Computed properties of AuInSn (P2/m)

AuInSn was built from AgInSn (P2/m) by replacing Ag by Au.

How was it computed?
PBEsol: plane-wave DFT (our DFT code), gave the structure
HSE06: hybrid DFT (our DFT code), relaxed for itself

Computing times, on virtual CPUs of a shared AMD EPYC server
Method | k-points | One run
PBEsol (our DFT code) | 6×13×6 | 68 s on 1 CPU
r2SCAN+SOC (our DFT code) | 6×13×6 | 2.2 min on 2 CPUs
HSE06 (our DFT code) | 5×11×5 | 70 s on 6 CPUs
One run is the wall time to compute the 6-atom cell from scratch, at fixed geometry with those k-points, plus any analysis of its bands, orbitals and charges, which differs between methods.

PBEsol: This metal's shear constants change too much with the k-mesh or smearing to give. The plasma energy is the unscreened one, from the bands' slopes on the Fermi surface, which was sampled on a fine grid of its own, and not on the k-mesh. It is not the plasmon's energy, which is shifted by transitions between bands. Among metals that have been measured, Drude fits to optical data mostly come within 10% of such values for simple and noble metals. They are up to about 40% lower for transition metals and their compounds, and lower still for strongly correlated ones. The mean over directions is a root mean square. Spin-orbit coupling can matter with Au: in tests on metals with 5d elements, it lowered the plasma energy by 5% typically and 17% at most. The resistivity is only the part that phonons cause in a perfect, ordered crystal, by the Boltzmann equation with harmonic phonons and no thermal expansion. In tests, half of 74 compounds measured 1.1 to 2 times r2SCAN's value, or 1.2 to 2.1 times PBEsol's, in part from their defects. A quarter measured more, carbides often several times as much, and a few about a third less than was computed. Spin-orbit coupling is left out, and can matter with Au: in tests with Ta, W, Re, Ir and Pt, leaving it out put the resistivity 4 to 36% low. The mean over directions is the inverse of the mean conductivity, and is near a polycrystal's value. HSE06 tends to make a metal's bands too wide and its moments too large, so a GGA is often nearer to measurement.

Where are the atoms?
The crystal is monoclinic (P2/m). Its primitive cell in POSCAR format:
AuInSn
1.0
6.4913 0 -0.0344
0 3.0954 0
-1.732 0 6.7632
Au In Sn
2 2 2
Direct
0.0084 0 0.2399
0.9916 0 0.7601
0.2963 0.5 0.0681
0.7037 0.5 0.9319
0.2815 0.5 0.5743
0.7185 0.5 0.4257

What does the calculation predict?
Formation energy (eV/atom): PBEsol gives −0.105, HSE06 gives −0.053
Volume per atom (Å³): PBEsol gives 22.62, HSE06 gives 23.18
Resistivity from phonons at 300 K (mean over directions), in μΩ cm: PBEsol gives 20.7
Drude plasma energy (mean over directions), in eV: PBEsol gives 6.92

It has no band gap in PBEsol, and the states at the Fermi level are mainly Sn p and In p. It has none in HSE06 either. BEEF-vdW in the program VASP disagrees on the volume per atom, giving 25.42 Å³.

What is known of its stability?
At 0 K, PBEsol finds no imaginary vibration in a supercell of 96 atoms, though the machine-learned potential PET-MAD-S 1.6 finds almost no stiffness against one strain.